Monoclinic HfMoTi2Si4 from first principles

HfMoTi2Si4 was derived from HfZrTi2Si4 (Pm; itself made from TiSi by substitution) by replacing Zr by Mo.

Structure relaxed by r2SCAN in a DFT program. Relaxed separately: the hybrid HSE06, PBEsol and the hybrid HISS+SOC.

Computing times, on virtual CPUs of a shared AMD EPYC server
Method | k-points | One run
r2SCAN | 7×10×5 | 2 min on 1 CPU
PBEsol | 7×10×5 | 72 s on 1 CPU
r2SCAN+SOC | 7×10×5 | 2.2 min on 2 CPUs
HSE06 | 6×8×4 | 2.5 min on 2 CPUs
HISS+SOC | 6×8×4 | 5.5 min on 16 CPUs
One run is the wall time to compute the 8-atom cell from scratch, at fixed geometry with those k-points, plus any analysis of its bands, orbitals and charges, which differs between methods.

HSE06 tends to make a metal's bands too wide and its moments too large, so a GGA is often nearer to measurement. HISS+SOC tends to make a metal's bands too wide and its moments too large, so a GGA is often nearer to measurement. HISS is a doubly range-separated hybrid on PBE, with exact exchange only at middle range. The density of states is a broadened average over interpolated bands, and can be 20% or more from the value at the Fermi level itself.

The crystal is monoclinic (Pm). Its primitive cell in POSCAR format:
HfMoTi2Si4
1.0
5.0178 0 -0.0494
0 3.6822 0
-0.0644 0 6.5191
Si Ti Mo Hf
4 2 1 1
Direct
0.8531 0.5 0.5475
0.1443 0 0.4662
0.3634 0 0.9465
0.6407 0.5 0.0394
0.3678 0.5 0.6771
0.8748 0 0.8251
0.6258 0 0.3228
0.13 0.5 0.1753

Property | Method and value
Formation energy (eV/atom) | r2SCAN gives −0.645, HSE06 gives −0.660, PBEsol gives −0.701
Volume per atom (Å³) | r2SCAN gives 15.06, HSE06 gives 14.94, PBEsol gives 14.84, HISS+SOC gives 14.73
Bulk modulus (GPa) | PBEsol gives 171
Density of states at E_F (states/eV per atom) | r2SCAN gives 0.49, HSE06 gives 0.36, PBEsol gives 0.55, HISS+SOC gives 0.34
Shear modulus (GPa) | PBEsol gives 98
Debye temperature from elasticity (K) | PBEsol gives 514
Highest phonon at Γ (cm⁻¹) | PBEsol gives 462

It has no band gap in r2SCAN, and the states at the Fermi level are mainly Ti d and Mo d. It has none in HSE06 or HISS+SOC either.

At 0 K, PBEsol finds an imaginary vibration in a supercell of 128 atoms, which may only come from too few k-points.